Relaxed structures: InGaAl2O6

The amount of Cd in InGaAl2O6 was varied, by putting it in place of one In atom in cells of 60 and 40 atoms. In each cell the atoms and the lattice relaxed.

Cd substituting for In in InGaAl2O6 (Cm), 25% Cd, spin-polarized, relaxed in PBE:
40
Lattice="-4.8884 1.5458 -5.8182 -6.2535 -4.6413 -0.0494 -1.367 6.1922 5.7738" pbc="T T T"
Al -6.435 1.54 -4.687
O -5.521 0.006 -4.444
Cd -9.698 -1.548 -3.997
O -7.491 -1.551 -3.202
O -7.559 1.537 -3.241
O -9.649 0.044 -2.387
O -3.382 1.502 -2.338
Al -7.751 -3.065 -1.858
Al -7.757 -0.016 -1.865
Al -7.759 3.097 -1.852
O -5.873 0.006 -1.565
O -5.871 3.093 -1.588
Ga -4.896 -1.542 -1.224
Ga -4.895 1.549 -1.222
Ga -4.908 4.645 -1.223
O -8.033 -1.532 -0.705
O -1.768 -0.011 -0.673
O -8.006 1.55 -0.704
O -8.006 4.64 -0.71
O -10.415 3.055 0.412
O -4.161 -1.504 0.455
O -4.271 1.547 0.503
O -4.284 4.648 0.5
Al -7.79 -1.544 1.08
Al -7.769 1.547 1.091
Al -7.786 4.644 1.09
O -6.88 -0.005 1.335
O -6.889 3.095 1.338
O -0.71 1.543 1.354
In -4.776 -0.023 1.832
In -4.786 3.098 1.833
In -4.774 6.216 1.834
O -8.911 1.538 2.517
O -2.674 3.113 2.57
O -4.772 1.549 3.378
O -4.782 4.645 3.376
Al -2.87 4.637 3.95
O -7.244 0.009 4.193
O -7.235 3.093 4.233
Ga -6.255 1.545 4.551
